Relaxed structures: Hf3Rh2NiInAl2

One point defect at a time was put into Hf3Rh2NiInAl2: Al vacancy; Hf-on-Al antisite; Al-on-Rh antisite. The perfect cell has 27 atoms. Its lattice was held, and the atoms relaxed.

Hf3Rh2NiInAl2 (Cm), relaxed in r2SCAN:
{"group": "Cm", "cell": {"a": 7.348, "b": 12.644, "c": 3.271, "beta": 90.0}, "sites": [["Al", "4b", 0.2661, 0.1283, 0.5001], ["Hf", "2a", 0.0024, 0, 0], ["Hf", "4b", 0.0902, 0.2962, 0], ["In", "2a", 0.1471, 0.5, 0.5001], ["Ni", "2a", 0.3708, 0, 0.0002], ["Rh", "4b", 0.4001, 0.3309, 0.4998]]}

Hf3Rh2NiInAl2 (Cm), relaxed in PBEsol:
{"group": "Cm", "cell": {"a": 7.301, "b": 12.56, "c": 3.264, "beta": 90.0}, "sites": [["Al", "4b", 0.2654, 0.1289, 0.4999], ["Hf", "2a", 0.0022, 0, 0], ["Hf", "4b", 0.09, 0.297, 0.0001], ["In", "2a", 0.1485, 0.5, 0.4999], ["Ni", "2a", 0.3717, 0, 0.9998], ["Rh", "4b", 0.4, 0.3306, 0.5002]]}

Hf3Rh2NiInAl2 (Cm), relaxed in r2SCAN+rVV10:
{"group": "Cm", "cell": {"a": 7.334, "b": 12.619, "c": 3.254, "beta": 90.0}, "sites": [["Al", "4b", 0.2658, 0.1285, 0.5], ["Hf", "2a", 0.0024, 0, 0.0001], ["Hf", "4b", 0.0902, 0.2967, 0], ["In", "2a", 0.1478, 0.5, 0.5], ["Ni", "2a", 0.3714, 0, 0.0001], ["Rh", "4b", 0.3997, 0.3308, 0.4999]]}

A neutral Al vacancy in Hf3Rh2NiInAl2 (Cm), 27-atom cell, relaxed in r2SCAN (doubtful: the result may have an error that comes from the set-up or the analysis):
26
Lattice="-3.2712 -6.3222 -3.6742 3.2712 -6.3222 3.6742 -3.2712 0 7.3484" pbc="T T T"
In -1.646 -6.34 -1.093
Rh -1.636 -10.552 0.736
Rh -1.654 -2.052 0.692
Ni -3.121 -6.188 1.02
Ni -0.143 -6.216 1.01
Al -1.654 -7.982 1.714
Hf 0.002 -2.698 2.919
Hf -3.258 -10.101 2.998
Hf 0.014 -10.063 3.049
Hf -3.279 -2.613 3.009
Hf -3.246 -6.274 3.654
Hf -0.035 -6.294 3.652
Rh -4.884 -8.479 4.375
Rh -1.634 -8.483 4.431
Rh -4.917 -4.185 4.403
Rh -1.628 -4.164 4.494
Al -1.521 -1.558 5.345
Al -1.655 -11.053 5.39
In -1.686 -6.347 6.315
In 1.7 -6.345 6.327
Hf -3.294 -8.927 6.664
Hf -3.291 -3.701 6.672
Hf -3.262 -0.046 7.316
Ni 0.001 -6.375 8.287
Al -1.727 -7.903 9.021
Al -1.612 -4.747 9.042

A neutral Al vacancy in Hf3Rh2NiInAl2 (Cm), 27-atom cell, relaxed in PBEsol (doubtful: the result may have an error that comes from the set-up or the analysis):
26
Lattice="-3.2635 -6.2801 -3.6506 3.2635 -6.2801 3.6506 -3.2635 0 7.3012" pbc="T T T"
In -1.647 -6.303 -1.104
Rh -1.625 -10.484 0.732
Rh -1.66 -2.04 0.686
Ni -3.078 -6.109 1.022
Ni -0.177 -6.148 1.008
Al -1.657 -7.94 1.709
Hf -0.007 -2.703 2.874
Hf -3.247 -10.053 2.977
Hf 0.017 -10.004 3.039
Hf -3.269 -2.597 2.985
Hf -3.232 -6.217 3.634
Hf -0.041 -6.242 3.637
Rh -4.859 -8.427 4.342
Rh -1.637 -8.427 4.405
Rh -4.914 -4.153 4.376
Rh -1.625 -4.136 4.469
Al -1.496 -1.55 5.31
Al -1.652 -10.974 5.36
In -1.691 -6.307 6.278
In 1.711 -6.309 6.285
Hf -3.293 -8.859 6.621
Hf -3.291 -3.681 6.64
Hf -3.253 -0.055 7.269
Ni 0.009 -6.338 8.227
Al -1.734 -7.848 8.963
Al -1.603 -4.721 8.983

A neutral Hf-on-Al antisite in Hf3Rh2NiInAl2 (Cm), 27-atom cell, relaxed in r2SCAN (doubtful: the result may have an error that comes from the set-up or the analysis):
27
Lattice="-3.2712 -6.3222 -3.6742 3.2712 -6.3222 3.6742 -3.2712 0 7.3484" pbc="T T T"
In -1.654 -6.311 -1.03
Rh -1.698 -10.474 0.727
Rh -1.61 -2.193 0.741
Ni -3.447 -6.395 0.929
Ni 0.132 -6.374 0.925
Al -1.658 -7.875 1.707
Hf -1.676 -4.785 1.68
Hf -0.022 -10.027 2.86
Hf -3.269 -10.039 3.083
Hf -3.273 -2.465 3.075
Hf -0.02 -2.489 3.071
Hf -3.317 -6.445 3.724
Hf 0.049 -6.411 3.656
Rh -4.984 -8.469 4.439
Rh -1.576 -8.493 4.424
Rh -4.851 -4.197 4.388
Rh -1.628 -4.216 4.357
Al -1.565 -10.973 5.414
Al -1.72 -1.674 5.448
In -1.578 -6.306 6.231
In 1.598 -6.29 6.206
Hf -3.239 -3.788 6.615
Hf -3.253 -8.906 6.695
Hf -3.266 -12.56 7.316
Ni 0.03 -6.248 8.302
Al -1.527 -7.961 9.097
Al -1.68 -4.659 9.091

A neutral Hf-on-Al antisite in Hf3Rh2NiInAl2 (Cm), 27-atom cell, relaxed in PBEsol (doubtful: the result may have an error that comes from the set-up or the analysis):
27
Lattice="-3.2635 -6.2801 -3.6506 3.2635 -6.2801 3.6506 -3.2635 0 7.3012" pbc="T T T"
In -1.646 -6.272 -1.031
Rh -1.711 -10.399 0.726
Rh -1.606 -2.174 0.736
Ni -3.433 -6.359 0.914
Ni 0.131 -6.337 0.91
Al -1.65 -7.835 1.7
Hf -1.675 -4.747 1.674
Hf -0.019 -9.976 2.835
Hf -0.023 -2.463 3.049
Hf -3.264 -9.974 3.074
Hf -3.264 -2.441 3.054
Hf 0.049 -6.367 3.626
Hf -3.307 -6.413 3.699
Rh -1.621 -4.181 4.338
Rh -4.988 -8.409 4.412
Rh -1.557 -8.438 4.395
Rh -4.822 -4.169 4.361
Al -1.551 -10.897 5.383
Al -1.723 -1.664 5.418
In -1.573 -6.265 6.179
In 1.589 -6.246 6.162
Hf -3.23 -3.777 6.576
Hf -3.244 -8.847 6.65
Hf -3.26 -12.463 7.274
Ni 0.024 -6.197 8.246
Al -1.522 -7.915 9.044
Al -1.687 -4.618 9.04

A neutral Al-on-Rh antisite in Hf3Rh2NiInAl2 (Cm), 27-atom cell, relaxed in r2SCAN:
27
Lattice="-3.2712 -6.3222 -3.6742 3.2712 -6.3222 3.6742 -3.2712 0 7.3484" pbc="T T T"
In -1.654 -6.301 -1.106
Al -1.547 -10.515 0.771
Rh -1.626 -2.134 0.763
Ni 0.012 -6.314 0.907
Ni -3.258 -6.283 0.95
Al -1.629 -7.922 1.69
Al -1.584 -4.705 1.762
Hf -3.285 -2.587 3.037
Hf -0.035 -2.512 2.989
Hf -3.312 -10.068 3.065
Hf 0.052 -10.084 3.154
Hf -0.028 -6.37 3.626
Hf -3.275 -6.29 3.641
Rh -4.906 -8.477 4.415
Rh -1.645 -8.469 4.402
Rh -4.975 -4.173 4.404
Rh -1.631 -4.167 4.411
Al -1.691 -11.04 5.423
Al -1.599 -1.633 5.371
In -1.614 -6.295 6.235
In 1.624 -6.307 6.292
Hf -3.219 -8.79 6.603
Hf -3.281 -3.758 6.658
Hf -3.235 -0.114 7.28
Ni -0.032 -6.371 8.291
Al -1.69 -7.981 9.059
Al -1.639 -4.719 9.077

A neutral Al-on-Rh antisite in Hf3Rh2NiInAl2 (Cm), 27-atom cell, relaxed in PBEsol:
27
Lattice="-3.2635 -6.2801 -3.6506 3.2635 -6.2801 3.6506 -3.2635 0 7.3012" pbc="T T T"
In -1.653 -6.261 -1.104
Al -1.552 -10.444 0.763
Rh -1.623 -2.121 0.756
Ni 0.005 -6.273 0.897
Ni -3.262 -6.242 0.937
Al -1.635 -7.871 1.685
Al -1.59 -4.668 1.752
Hf -3.304 -10.012 3.048
Hf -3.275 -2.557 3.02
Hf -0.039 -2.49 2.963
Hf 0.052 -10.02 3.128
Hf -0.032 -6.332 3.608
Hf -3.271 -6.247 3.622
Rh -4.893 -8.426 4.394
Rh -1.643 -8.412 4.373
Rh -4.953 -4.142 4.378
Rh -1.627 -4.141 4.384
Al -1.593 -1.635 5.346
Al -1.681 -10.952 5.394
In -1.61 -6.254 6.192
In 1.624 -6.264 6.234
Hf -3.21 -8.725 6.567
Hf -3.274 -3.742 6.617
Hf -3.22 -0.11 7.236
Ni -0.015 -6.327 8.229
Al -1.678 -7.925 9.005
Al -1.633 -4.69 9.019

A neutral Al-on-Rh antisite in Hf3Rh2NiInAl2 (Cm), 27-atom cell, relaxed in r2SCAN+rVV10:
27
Lattice="-3.2542 -6.3093 -3.6672 3.2542 -6.3093 3.6672 -3.2542 0 7.3345" pbc="T T T"
In -1.648 -6.288 -1.104
Al -1.541 -10.494 0.77
Rh -1.619 -2.129 0.761
Ni -3.248 -6.271 0.947
Ni 0.013 -6.3 0.903
Al -1.622 -7.908 1.685
Al -1.579 -4.693 1.757
Hf -3.267 -2.576 3.029
Hf -0.034 -2.505 2.981
Hf -3.293 -10.054 3.06
Hf 0.049 -10.065 3.145
Hf -0.028 -6.358 3.621
Hf -3.26 -6.277 3.637
Rh -4.88 -8.46 4.412
Rh -1.636 -8.449 4.392
Rh -4.945 -4.166 4.398
Rh -1.624 -4.161 4.404
Al -1.683 -11.011 5.415
Al -1.591 -1.636 5.364
In -1.605 -6.282 6.221
In 1.617 -6.293 6.274
Hf -3.204 -8.768 6.595
Hf -3.264 -3.753 6.647
Hf -3.216 -0.113 7.268
Ni -0.027 -6.358 8.271
Al -1.679 -7.966 9.043
Al -1.627 -4.71 9.062
